Relaxed structures: CoNi2Cu

A uniaxial stress strained CoNi2Cu along [11-20]. Positive strain is tensile. The atoms and the rest of the lattice relaxed, so that the only stress is the imposed one.

CoNi2Cu (R3m), spin-polarized, relaxed in PBE (VASP):
{"group": "R3m", "cell": {"a": 2.497, "c": 24.732}, "sites": [["Co", "3a", 0, 0, 0.2478], ["Cu", "3a", 0, 0, 0.0003], ["Ni", "3a", 0, 0, 0.5006], ["Ni", "3a", 0, 0, 0.7513]]}

CoNi2Cu (R3m), -2.4% uniaxial strain along [11-20], spin-polarized, relaxed in PBE (VASP):
{"group": "Cm", "cell": {"a": 4.366, "b": 2.437, "c": 8.384, "beta": 99.09}, "sites": [["Co", "2a", 0.2525, 0.5, 0.2566], ["Cu", "2a", 0.4997, 0.5, 0.9991], ["Ni", "2a", 0.2482, 0, 0.746], ["Ni", "2a", 0.4997, 0, 0.4984]]}

CoNi2Cu (R3m), -1.2% uniaxial strain along [11-20], spin-polarized, relaxed in PBE (VASP):
{"group": "Cm", "cell": {"a": 4.346, "b": 2.467, "c": 8.376, "beta": 99.5}, "sites": [["Co", "2a", 0.2524, 0.5, 0.2566], ["Cu", "2a", 0.4997, 0.5, 0.9991], ["Ni", "2a", 0.2484, 0, 0.746], ["Ni", "2a", 0.4995, 0, 0.4983]]}

CoNi2Cu (R3m), +1.2% uniaxial strain along [11-20], spin-polarized, relaxed in PBE (VASP):
{"group": "Cm", "cell": {"a": 4.304, "b": 2.527, "c": 8.362, "beta": 100.36}, "sites": [["Co", "2a", 0.2519, 0.5, 0.2566], ["Cu", "2a", 0.4997, 0.5, 0.9991], ["Ni", "2a", 0.249, 0, 0.746], ["Ni", "2a", 0.4994, 0, 0.4983]]}

CoNi2Cu (R3m), +2.4% uniaxial strain along [11-20], spin-polarized, relaxed in PBE (VASP):
{"group": "Cm", "cell": {"a": 4.283, "b": 2.557, "c": 8.356, "beta": 100.82}, "sites": [["Co", "2a", 0.2484, 0, 0.7433], ["Cu", "2a", 0.0003, 0, 0.0009], ["Ni", "2a", 0.0006, 0.5, 0.5017], ["Ni", "2a", 0.2507, 0.5, 0.254]]}

CoNi2Cu (R3m), +2.4% uniaxial strain along [11-20], other dimensions held, spin-polarized, relaxed in PBE (VASP):
{"group": "Cm", "cell": {"a": 4.325, "b": 2.557, "c": 8.369, "beta": 99.92}, "sites": [["Co", "2a", 0.2469, 0, 0.7431], ["Cu", "2a", 0.0001, 0, 0.0009], ["Ni", "2a", 0.0012, 0.5, 0.5018], ["Ni", "2a", 0.2517, 0.5, 0.2542]]}
